Computed properties of Y3Sc5C2N2S4 (Cm)

This crystal was derived from Y4CNS2 (P2/m) by replacing 62.5% of the Y by Sc in an ordered pattern.

Our DFT code relaxed the cell in r2SCAN, with our DFT code's soft PAW datasets, plane waves to 500 eV, Gaussian smearing of 0.1 eV. A copy was also relaxed with the hybrid HSE06 (our DFT code) and PBEsol (our DFT code).

Computing times, on virtual CPUs of a shared Intel Xeon server
Method | k-points | One run
r2SCAN (our DFT code) | 5×5×5 | 2.3 min on 4 CPUs
r2SCAN (VASP) | 5×5×5 | not given
PBEsol (our DFT code) | 5×5×5 | 6.4 min on 2 CPUs
OFR2 (VASP) | 5×5×5 | not given
r2SCAN+D3(BJ) (our DFT code) | 5×5×5 | 3 min on 4 CPUs
HSE06 (our DFT code) | 5×5×5 | 6.7 min on 12 CPUs
HISS (our DFT code) | 5×5×5 | 3.4 min on 16 CPUs
One run is the wall time to compute the 16-atom cell from scratch, at fixed geometry with those k-points, plus any analysis of its bands, orbitals and charges, which differs between methods.

The formation energy's elemental references include diamond-cubic C and the S8 molecule. HSE06 tends to make a metal's bands too wide and its moments too large, so a GGA is often nearer to measurement. The density of states is a broadened average over interpolated bands, and can be 20% or more from the value at the Fermi level itself.

The crystal is monoclinic (Cm). Its primitive cell in POSCAR format:
Y3Sc5C2N2S4
1.0
-6.1144 3.5022 0.0132
-6.1144 -3.5022 0.0132
4.059 0 6.0293
C N S Y Sc
2 2 4 3 5
Direct
0.0047 0.0047 0.004
0.501 0.501 0.0026
0.0031 0.4924 0.0026
0.4924 0.0031 0.0026
0.4937 0.0074 0.4946
0.0074 0.4937 0.4946
0.0007 0.0007 0.501
0.4934 0.4934 0.4927
0.2623 0.2623 0.7919
0.7612 0.7612 0.7849
0.739 0.739 0.2134
0.2327 0.2327 0.2009
0.2416 0.739 0.21
0.739 0.2416 0.21
0.263 0.765 0.7972
0.765 0.263 0.7972

Formation energy (eV/atom): r2SCAN gives −1.859, HSE06 gives −1.767, PBEsol gives −1.702
Volume per atom (Å³): r2SCAN gives 16.16, HSE06 gives 16.00, PBEsol gives 15.66
Density of states within 0.4 eV of E_F (states/eV per atom): r2SCAN gives 0.25, HSE06 gives 0.21, PBEsol gives 0.24

It has no band gap in r2SCAN, and the states at the Fermi level are mainly Sc d and Y d. It has none in HSE06 or HISS either.

At 0 K, the machine-learned potential PET-OMat-S finds no imaginary vibration at the zone centre. Its r2SCAN energy of mixing from Y4CNS2 and Sc4CNS2 in the P2/m structure is +36 meV/atom.